LaCoIrGe2 (I-4m2)

The starting structure is a calculated one from the Alexandria database (agm005016853).

We optimised the atoms and lattice with plane-wave r2SCAN in our DFT code, keeping the symmetry. We then ran the hybrid HSE06 (our DFT code) on the result. For comparison we relaxed it with PBEsol (our DFT code) and the machine-learned potential PET-OMat-S.

Computing times, on virtual CPUs of a shared AMD EPYC server
Method | k-points | One run
r2SCAN (our DFT code) | 9×9×9 | 57 s on 1 CPU
r2SCAN (VASP) | 9×9×9 | not given
PBEsol (our DFT code) | 9×9×9 | 40 s on 1 CPU
r2SCAN+rVV10 (our DFT code) | 9×9×9 | 42 s on 1 CPU
HSE06 (our DFT code) | 9×9×9 | 60 s on 8 CPUs
PET-OMat-S | n/a | under 1 s on 1 CPU
PBEsol+DMFT (w2dynamics) | 8×8×8 | not given
One run is the wall time to compute the 5-atom cell from scratch, at fixed geometry with those k-points, plus any analysis of its bands, orbitals and charges, which differs between methods. DMFT's k-points and times are for primitive cells, which can have fewer atoms, and one run covers its bands and all the iterations of its loop.

The properties listed below are for a state with no moment on Co. HSE06 tends to make a metal's bands too wide and its moments too large, so a GGA is often nearer to measurement. The density of states is a broadened average over interpolated bands, and can be 20% or more from the value at the Fermi level itself.

The crystal is tetragonal (I-4m2). Its primitive cell in POSCAR format:
LaCoIrGe2
1.0
0 4.1105 0
4.1105 0 0
2.0553 2.0553 -5.3135
Co Ge La Ir
1 2 1 1
Direct
0.25 0.75 0.5
0.3696 0.3696 0.2607
0.6304 0.6304 0.7393
0 0 0
0.75 0.25 0.5

Property | r2SCAN | HSE06 | PBEsol | PET-OMat-S
Formation energy (eV/atom) | −0.684 | n/a | −0.704 | −0.680
Volume per atom (Å³) | 17.96 | n/a | 17.51 | 18.25
Bulk modulus (GPa) | n/a | n/a | 135 | 114
Density of states at E_F (states/eV per atom) | 0.43 | 0.26 | 0.54 | n/a
Shear modulus (GPa) | n/a | n/a | 76 | 64
Debye temperature from elasticity (K) | n/a | n/a | 348 | 323
Highest phonon at Γ (cm⁻¹) | n/a | n/a | 269 | 257

It has no band gap in r2SCAN. It has none in HSE06 either. Dynamical mean-field theory (PBEsol+DMFT in w2dynamics; U = 7.3 eV and J = 0.88 eV on Co d; no 4f states) describes the paramagnet at 600 K. Such results depend on U and J. The paramagnet is a Fermi liquid. It has a mass enhancement of 1.3 and no large unscreened d moment.

At 0 K, PBEsol finds no imaginary vibration at the zone centre.